Trigonal WV2S2Se4 from first principles

The starting structure is a calculated one from the Alexandria database (agm004562570).

How was it computed?
VASP relaxed the cell in r2SCAN+D3(BJ), with PBE PAW potentials (S, V_sv, Se, W_sv), a 500 eV cutoff, Gaussian smearing of 0.1 eV. That geometry also served for the hybrid HSE06+D3(BJ) (VASP).

Computing times, on virtual CPUs of a shared Intel Xeon server
Method | k-points | One run
r2SCAN+D3(BJ) (VASP) | 11×11×2 | not given
r2SCAN+D3(BJ) (GPAW) | 11×11×2 | 8 min on 4 CPUs
r2SCAN+rVV10 (VASP) | 11×11×2 | not given
HSE06+D3(BJ) (VASP) | 6×6×1 | not given
PBEsol+DMFT (w2dynamics) | 12×12×2 | not given
One run is the wall time to compute the 9-atom cell from scratch, at fixed geometry with those k-points, plus any analysis of its bands, orbitals and charges, which differs between methods. DMFT's k-points and times are for primitive cells, which can have fewer atoms, and one run covers its bands and all the iterations of its loop.

A machine-learned potential finds that this structure, once disturbed, distorts and gains at least 9 meV per atom. Spin-orbit coupling is left out of the properties listed below, though the crystal holds W. The formation energy's elemental references include the S8 molecule. The spins were started parallel, and another order may lie lower.

Where are the atoms?
{"space_group": "P3m1 (No. 156)", "abc_angstrom": [3.262, 3.262, 19.536], "angles": [90, 90, 120], "sites": [["S", "1b", 0.3333, 0.6667, 0.5723], ["S", "1b", 0.3333, 0.6667, 0.7291], ["V", "1a", 0, 0, 0.9996], ["V", "1b", 0.3333, 0.6667, 0.329], ["Se", "1a", 0, 0, 0.2471], ["Se", "1a", 0, 0, 0.4108], ["Se", "1b", 0.3333, 0.6667, 0.0815], ["Se", "1b", 0.3333, 0.6667, 0.9177], ["W", "1a", 0, 0, 0.6507]]}

What does the calculation predict?
Band gap (eV): r2SCAN+D3(BJ) gives 0.10, HSE06+D3(BJ) gives 0.72
Formation energy (eV/atom): r2SCAN+D3(BJ) gives −0.860
Spin moment per atom (μB): r2SCAN+D3(BJ) gives 0.22, HSE06+D3(BJ) gives 0.22
Volume per atom (Å³): r2SCAN+D3(BJ) gives 20.00

The r2SCAN+D3(BJ) gap is so narrow that the bands may be crossed or inverted. Dynamical mean-field theory (PBEsol+DMFT in w2dynamics; U = 4.9 eV and J = 0.64 eV on V d; a static U of 3 eV on S p and 3 eV on Se p) describes the paramagnet at 600 K. Such results depend on U and J, and some true Mott insulators stay metals. The paramagnet is a metal whose quasiparticles are damped, so its mass enhancement is rough. It has a mass enhancement of 1.6 and no large unscreened d moment.